Relaxed structures: V4CuTe8

In V4CuTe8, every V atom was replaced by Ti, Mn or Nb. Each began in the structure of V4CuTe8, and the atoms and the lattice relaxed within its symmetry.

V4CuTe8 (F-43m), spin-polarized, relaxed in PBEsol:
{"group": "F-43m", "cell": {"a": 10.733}, "sites": [["Cu", "4a", 0, 0, 0], ["Te", "16e", 0.1342, 0.1342, 0.6342], ["Te", "16e", 0.1353, 0.1353, 0.1353], ["V", "16e", 0.1075, 0.1075, 0.3925]]}

V4CuTe8 (F-43m), spin-polarized, relaxed in HSE06:
{"group": "F-43m", "cell": {"a": 10.938}, "sites": [["Cu", "4a", 0, 0, 0], ["Te", "16e", 0.1311, 0.1311, 0.6311], ["Te", "16e", 0.1351, 0.1351, 0.1351], ["V", "16e", 0.1092, 0.1092, 0.3908]]}

Ti4CuTe8 (F-43m), relaxed in PBEsol:
{"group": "F-43m", "cell": {"a": 11.008}, "sites": [["Cu", "4a", 0, 0, 0], ["Te", "16e", 0.1299, 0.1299, 0.1299], ["Te", "16e", 0.13, 0.13, 0.63], ["Ti", "16e", 0.1172, 0.1172, 0.3828]]}

Ti4CuTe8 (F-43m), relaxed in HSE06:
{"group": "F-43m", "cell": {"a": 11.189}, "sites": [["Cu", "4a", 0, 0, 0], ["Te", "16e", 0.1264, 0.1264, 0.6264], ["Te", "16e", 0.1308, 0.1308, 0.1308], ["Ti", "16e", 0.1188, 0.1188, 0.3812]]}

Mn4CuTe8 (F-43m), spin-polarized, relaxed in PBEsol:
{"group": "F-43m", "cell": {"a": 10.767}, "sites": [["Cu", "4a", 0, 0, 0], ["Mn", "16e", 0.1202, 0.1202, 0.3798], ["Te", "16e", 0.1235, 0.1235, 0.6235], ["Te", "16e", 0.1332, 0.1332, 0.1332]]}

Mn4CuTe8 (F-43m), spin-polarized, relaxed in HSE06:
{"group": "F-43m", "cell": {"a": 11.224}, "sites": [["Cu", "4a", 0, 0, 0], ["Mn", "16e", 0.1204, 0.1204, 0.3796], ["Te", "16e", 0.1246, 0.1246, 0.6246], ["Te", "16e", 0.1313, 0.1313, 0.1313]]}

Nb4CuTe8 (F-43m), relaxed in PBEsol:
{"group": "F-43m", "cell": {"a": 10.971}, "sites": [["Cu", "4a", 0, 0, 0], ["Nb", "16e", 0.1028, 0.1028, 0.3972], ["Te", "16e", 0.1337, 0.1337, 0.1337], ["Te", "16e", 0.1389, 0.1389, 0.6389]]}

Nb4CuTe8 (F-43m), relaxed in HSE06:
{"group": "F-43m", "cell": {"a": 11.071}, "sites": [["Cu", "4a", 0, 0, 0], ["Nb", "16e", 0.1023, 0.1023, 0.3977], ["Te", "16e", 0.1348, 0.1348, 0.1348], ["Te", "16e", 0.1373, 0.1373, 0.6373]]}

Nb4CuTe8 (F-43m), held on the lattice of V4CuTe8, relaxed in r2SCAN:
{"group": "F-43m", "cell": {"a": 10.986}, "sites": [["Cu", "4a", 0, 0, 0], ["Nb", "16e", 0.1036, 0.1036, 0.3964], ["Te", "16e", 0.1327, 0.1327, 0.1327], ["Te", "16e", 0.1384, 0.1384, 0.6384]]}

Nb4CuTe8 (F-43m), held on the lattice of V4CuTe8, relaxed in PBEsol:
{"group": "F-43m", "cell": {"a": 10.733}, "sites": [["Cu", "4a", 0, 0, 0], ["Nb", "16e", 0.1032, 0.1032, 0.3968], ["Te", "16e", 0.133, 0.133, 0.133], ["Te", "16e", 0.1413, 0.1413, 0.6413]]}

Nb4CuTe8 (F-43m), held on the lattice of V4CuTe8, relaxed in HSE06:
{"group": "F-43m", "cell": {"a": 10.938}, "sites": [["Cu", "4a", 0, 0, 0], ["Nb", "16e", 0.1026, 0.1026, 0.3974], ["Te", "16e", 0.1342, 0.1342, 0.1342], ["Te", "16e", 0.1387, 0.1387, 0.6387]]}
